TiWCo4Ru2Al4 (Pmm2)

This crystal was built from TiRu3Al2 (Cmmm; itself made from RuAl by substitution) by making a 1 + 1 superlattice of Ti and W (010) planes ({110} on the underlying cubic axes), then replacing 66.7% of the Ru by Co in an ordered pattern.

VASP relaxed the cell in r2SCAN, with PBE PAW potentials (Al, Ti_sv, Co, Ru_pv, W_sv), a 450 eV cutoff, Gaussian smearing of 0.1 eV. A copy was also relaxed with PBEsol (VASP).

Computing times, on virtual CPUs of a shared Intel Xeon server
Method | k-points | One run
r2SCAN (VASP) | 11×8×3 | not given
r2SCAN (GPAW) | 11×8×3 | 26 min on 8 CPUs
PBEsol (VASP) | 11×8×3 | not given
PBEsol+DMFT (w2dynamics) | 12×8×4 | not given
One run is the wall time to compute the 12-atom cell from scratch, at fixed geometry with those k-points, plus any analysis of its bands, orbitals and charges, which differs between methods. DMFT's k-points and times are for primitive cells, which can have fewer atoms, and one run covers its bands and all the iterations of its loop.

r2SCAN tends to overstate a metal's moments. The spins were started parallel, and another order may lie lower.

The crystal is orthorhombic (Pmm2). Its primitive cell in JSON:
{"lattice_angstrom": [[2.9637, 0.0, 0.0], [0.0, 4.1631, 0.0], [0.0, 0.0, 12.3654]], "species": ["Al", "Al", "Al", "Al", "W", "Ti", "Ru", "Ru", "Co", "Co", "Co", "Co"], "fractional": [[0.0, 0.0, 0.1655], [0.0, 0.5, 0.6616], [0.0, 0.5, 0.3363], [0.0, 0.0, 0.8306], [0.0, 0.5, 0.0044], [0.0, 0.0, 0.5024], [0.5, 0.0, 0.3345], [0.5, 0.5, 0.8318], [0.5, 0.0, 0.0002], [0.5, 0.5, 0.5027], [0.5, 0.5, 0.1666], [0.5, 0.0, 0.6636]]}

Method | Formation energy (eV/atom) | Spin moment per atom (μB) | Volume per atom (Å³)
r2SCAN | −0.503 | 0.19 | 12.71
PBEsol | −0.502 | 0.12 | 12.50

It has no band gap in r2SCAN, and the states at the Fermi level are mainly Co d and Ru d. Dynamical mean-field theory (PBEsol+DMFT in w2dynamics; U = 7.3 eV and J = 0.88 eV on Co d; U = 4.7 eV and J = 0.62 eV on Ru d; U = 3.7 eV and J = 0.57 eV on Ti d) describes the paramagnet at 600 K. Such results depend on U and J. The paramagnet is a Fermi liquid. It has a mass enhancement of 1.5 and no large unscreened d moment.

At 0 K, the machine-learned potential PET-OMat-S finds no imaginary vibration in a supercell of 48 atoms. Its r2SCAN energy of mixing from TiWRu6Al4 and TiWCo6Al4 in the Pmmm structure is +13 meV/atom.